Relaxed structures: CsAlTe2

In CsAlTe2, a fraction x of the Cs atoms was replaced by K. Every composition used one cell of 8 atoms with 2 of these sites, and the atoms and the lattice relaxed.

CsKAl2Te4 (C2), relaxed in PBEsol (VASP):
{"group": "C2", "cell": {"a": 8.186, "b": 12.614, "c": 6.493, "beta": 115.48}, "sites": [["Al", "2a", 0, 0.4966, 0], ["Al", "2b", 0, 0.5049, 0.5], ["Cs", "2a", 0, 0.8675, 0], ["K", "2b", 0, 0.1292, 0.5], ["Te", "4c", 0.1963, 0.3839, 0.3637], ["Te", "4c", 0.1976, 0.617, 0.8647]]}

CsKAl2Te4 (C2), relaxed in HSE06 (VASP):
{"group": "C2", "cell": {"a": 8.553, "b": 12.86, "c": 6.579, "beta": 115.99}, "sites": [["Al", "2a", 0, 0.4972, 0], ["Al", "2b", 0, 0.5046, 0.5], ["Cs", "2a", 0, 0.8653, 0], ["K", "2b", 0, 0.1307, 0.5], ["Te", "4c", 0.1886, 0.3892, 0.3638], ["Te", "4c", 0.1902, 0.6119, 0.8654]]}

KAlTe2 (C2/c), relaxed in r2SCAN (VASP):
{"group": "C2/c", "cell": {"a": 9.091, "b": 11.464, "c": 6.745, "beta": 121.99}, "sites": [["Al", "4e", 0, 0.4948, 0.25], ["K", "4e", 0, 0.1239, 0.75], ["Te", "8f", 0.1908, 0.3787, 0.644]]}

KAlTe2 (C2/c), relaxed in PBEsol (VASP):
{"group": "C2/c", "cell": {"a": 8.838, "b": 11.287, "c": 6.686, "beta": 121.56}, "sites": [["Al", "4e", 0, 0.4951, 0.25], ["K", "4e", 0, 0.1223, 0.75], ["Te", "8f", 0.1954, 0.375, 0.6425]]}

KAlTe2 (C2/c), relaxed in HSE06 (VASP):
{"group": "C2/c", "cell": {"a": 9.14, "b": 11.555, "c": 6.729, "beta": 121.62}, "sites": [["Al", "4e", 0, 0.4954, 0.25], ["K", "4e", 0, 0.1249, 0.75], ["Te", "8f", 0.1886, 0.3801, 0.6415]]}
